Computed properties of LaPrCu2O6 (R32)

LaPrCu2O6 was built from LaCuO3 (R-3c) by making a 1 + 1 superlattice of La and Pr (0001) planes.

VASP relaxed the cell in PBEsol, with PBE PAW potentials (O, Cu, La, Pr), a 520 eV cutoff, Gaussian smearing of 0.1 eV. A copy was also relaxed with the machine-learned potential SevenNet-l3i5.

Computing times, on virtual CPUs of a shared Intel Xeon server
Method | k-points | One run
PBEsol (VASP) | 7×7×7 | not given
SevenNet-l3i5 | n/a | under 1 s on 1 CPU
PBEsol+DMFT (w2dynamics) | 8×8×8 | 8.5 min on 8 CPUs
One run is the wall time to compute the 10-atom cell from scratch, at fixed geometry with those k-points, plus any analysis of its bands, orbitals and charges, which differs between methods. DMFT's k-points and times are for primitive cells, which can have fewer atoms, and one run covers its bands and all the iterations of its loop.

PBEsol often misses the gap of magnetic compounds like this one. PBEsol: Without U the 4f levels lie too near the Fermi level. The density of states is a broadened average over interpolated bands, and can be 20% or more from the value at the Fermi level itself. The spins were started parallel, and another order may lie lower.

The crystal is trigonal (R32). Its primitive cell in POSCAR format:
LaPrCu2O6
1.0
-2.7416 1.5829 4.299
2.7416 1.5829 4.299
0 3.1657 -4.299
O Cu Pr La
6 2 1 1
Direct
0.6615 0.25 0.1615
0.3144 0.75 0.8144
0.25 0.8385 0.3385
0.75 0.1856 0.6856
0.8385 0.6615 0.75
0.1856 0.3144 0.25
0.9997 0.9997 0.0003
0.5003 0.5003 0.4997
0.25 0.25 0.75
0.75 0.75 0.25

Formation energy (eV/atom): PBEsol gives −2.115, SevenNet-l3i5 gives −1.974
Spin moment per atom (μB): PBEsol gives 0.16
Volume per atom (Å³): PBEsol gives 11.19, SevenNet-l3i5 gives 11.71
Density of states within 0.4 eV of E_F (states/eV per atom): PBEsol gives 0.80

It has no band gap in PBEsol, and the states at the Fermi level are mainly Pr f. Dynamical mean-field theory (PBEsol+DMFT in w2dynamics; U = 9.4 eV and J = 0.98 eV on Cu d; a static U of 8 eV on O p; no 4f states) describes the paramagnet at 600 K. Such results depend on U and J, and some true Mott insulators stay metals. The paramagnet is a Fermi liquid. It has a mass enhancement of 1.3 and no large unscreened d moment.

At 0 K, SevenNet-l3i5 finds it unstable, with imaginary vibration at the zone centre (down to 52i cm⁻¹).